Relaxed structures: In4PAs2Sb

In In4PAs2Sb, one In atom in 16 was replaced by Ti, Zn or Sn. All runs used one cell of 32 atoms, in which the atoms and the lattice relaxed.

Ti substituting for In in In4PAs2Sb (I-42m), 1 in 16, spin-polarized, relaxed in PBEsol:
32
Lattice="-6.144 -6.144 0 -6.1361 6.1361 -0.0035 6.1365 0.0075 -12.1686" pbc="T T T"
Sb -0.009 0.009 -12.16
P -3.055 3.055 -12.16
In -1.65 -4.494 -10.663
In -4.512 -1.632 -10.627
In 1.634 -1.634 -10.628
In -1.633 1.633 -10.58
As -0.023 -3.065 -9.143
As -3.086 -0.016 -9.096
As 3.065 0.023 -9.143
As 0.016 3.086 -9.096
In -1.449 -1.459 -7.596
In -4.736 1.443 -7.632
In 1.459 1.449 -7.596
In -1.443 4.736 -7.632
P 0.001 -0.001 -6.083
Sb -3.067 3.067 -6.095
Sb -2.992 -3.152 -5.963
P -6.222 0.078 -6.038
In -4.725 -1.419 -4.569
Ti -7.536 1.392 -4.498
In -1.432 1.432 -4.534
In -4.702 4.702 -4.536
As -9.148 0.05 -3.126
As -6.194 3.004 -3.126
As -6.134 -3.069 -3.049
As -3.075 -0.01 -3.049
In -4.484 -4.506 -1.565
In -1.638 -1.66 -1.565
In -7.778 -1.621 -1.569
In -4.523 1.634 -1.569
Sb 0.006 -0.006 -0.032
P -3.085 3.085 -0.037

Zn substituting for In in In4PAs2Sb (I-42m), 1 in 16, relaxed in r2SCAN:
32
Lattice="-6.1299 -6.1299 0 -6.1222 6.1222 -0.0001 6.1259 0.004 -12.294" pbc="T T T"
In -1.636 -4.493 -10.758
In -4.501 -1.629 -10.73
In 1.633 -1.633 -10.731
In -1.626 1.626 -10.701
As -0.013 -3.062 -9.221
As -3.077 -0.008 -9.19
As 3.062 0.013 -9.221
As 0.008 3.077 -9.19
In -1.467 -1.471 -7.66
In -4.733 1.416 -7.675
In 1.471 1.467 -7.66
In -1.416 4.733 -7.675
P 0.008 -0.008 -6.145
P -6.2 0.07 -6.074
Sb -3.07 3.07 -6.146
Sb -2.975 -3.155 -6.018
In -4.702 -1.428 -4.626
Zn -7.513 1.383 -4.584
In -1.429 1.429 -4.581
In -4.693 4.693 -4.536
As -9.105 0.07 -3.18
As -6.2 2.976 -3.18
As -6.123 -3.055 -3.073
As -3.074 -0.007 -3.073
In -4.453 -4.52 -1.608
In -1.61 -1.677 -1.608
In -7.791 -1.596 -1.603
In -4.534 1.661 -1.603
Sb -6.129 -0.001 -0.006
Sb 0.004 -0.004 -0.038
P -9.179 3.049 0.001
P -3.074 3.074 -0.025

Zn substituting for In in In4PAs2Sb (I-42m), 1 in 16, relaxed in PBEsol:
32
Lattice="-6.1005 -6.1005 0 -6.0958 6.0958 0.0003 6.0984 0.0021 -12.2248" pbc="T T T"
In -1.629 -4.471 -10.7
In -4.48 -1.621 -10.671
In 1.628 -1.628 -10.671
In -1.619 1.619 -10.641
As -0.013 -3.047 -9.167
As 3.047 0.013 -9.167
As -3.063 -0.008 -9.136
As 0.008 3.063 -9.136
In -1.462 -1.465 -7.613
In -4.714 1.408 -7.631
In 1.465 1.462 -7.613
In -1.408 4.714 -7.631
P 0.008 -0.008 -6.111
Sb -3.057 3.057 -6.11
Sb -2.954 -3.147 -5.971
P -6.174 0.073 -6.035
In -4.68 -1.421 -4.605
Zn -7.473 1.373 -4.56
In -1.421 1.421 -4.555
In -4.675 4.675 -4.508
As -9.059 0.078 -3.169
As -6.178 2.959 -3.169
As -6.094 -3.038 -3.055
As -3.062 -0.007 -3.055
In -4.429 -4.496 -1.6
In -1.604 -1.671 -1.6
In -7.759 -1.587 -1.594
In -4.513 1.659 -1.594
Sb -6.1 0 -0.007
Sb 0.004 -0.004 -0.041
P -9.137 3.036 0.002
P -3.062 3.062 -0.026

Sn substituting for In in In4PAs2Sb (I-42m), 1 in 16, relaxed in r2SCAN:
32
Lattice="-6.215 -6.215 0 -6.1936 6.1936 0.0048 6.209 0.006 -12.2971" pbc="T T T"
P -3.099 -3.116 -12.29
Sb -6.197 -0.018 -12.286
In -1.653 -4.562 -10.729
In -4.546 -1.669 -10.73
In 1.653 -1.653 -10.739
In -1.644 1.644 -10.724
As 0.002 -3.106 -9.231
As -3.099 -0.017 -9.222
As 3.106 -0.002 -9.231
As 0.017 3.099 -9.222
In -1.429 -1.45 -7.724
In -4.741 1.447 -7.72
In 1.45 1.429 -7.724
In -1.447 4.741 -7.72
Sb -3.11 -3.105 -6.168
P -6.198 -0.017 -6.153
P -0.007 0.007 -6.152
Sb -3.097 3.097 -6.149
In -4.753 -1.462 -4.559
In -1.45 1.45 -4.586
In -4.753 4.753 -4.607
Sn -7.647 1.432 -4.543
As -6.213 -3.117 -3.075
As -9.341 -0.044 -3.06
As -3.098 -0.002 -3.075
As -6.171 3.126 -3.06
In -4.571 -4.55 -1.549
In -7.853 -1.678 -1.549
In -1.665 -1.644 -1.549
In -4.537 1.638 -1.549
Sb -6.208 -0.007 -0.002
P -9.3 3.085 0.005

Sn substituting for In in In4PAs2Sb (I-42m), 1 in 16, relaxed in PBEsol:
32
Lattice="-6.1787 -6.1787 0 -6.1795 6.1795 -0.0005 6.1786 0.0002 -12.2227" pbc="T T T"
Sb -0.006 0.006 -12.209
P -3.087 3.087 -12.214
In -1.642 -4.536 -10.689
In -4.525 -1.654 -10.669
In 1.647 -1.647 -10.674
In -1.65 1.65 -10.651
As 0 -3.096 -9.181
As -3.096 -0.008 -9.16
As 3.096 0 -9.181
As 0.008 3.096 -9.16
In -1.417 -1.438 -7.685
In 1.438 1.417 -7.685
In -4.736 1.455 -7.675
In -1.455 4.736 -7.675
Sb -3.109 -3.069 -6.139
P -6.18 0.001 -6.108
P -0.005 0.005 -6.114
Sb -3.087 3.087 -6.113
In -1.443 1.443 -4.562
In -4.74 4.74 -4.591
In -4.741 -1.437 -4.524
Sn -7.635 1.456 -4.545
As -6.183 -3.096 -3.054
As -3.083 0.004 -3.054
As -9.291 -0.017 -3.045
As -6.161 3.112 -3.045
In -4.536 -4.516 -1.541
In -7.811 -1.653 -1.541
In -1.663 -1.642 -1.541
In -4.526 1.632 -1.541
P -3.09 3.09 -0.004
Sb -6.167 6.167 -0.004
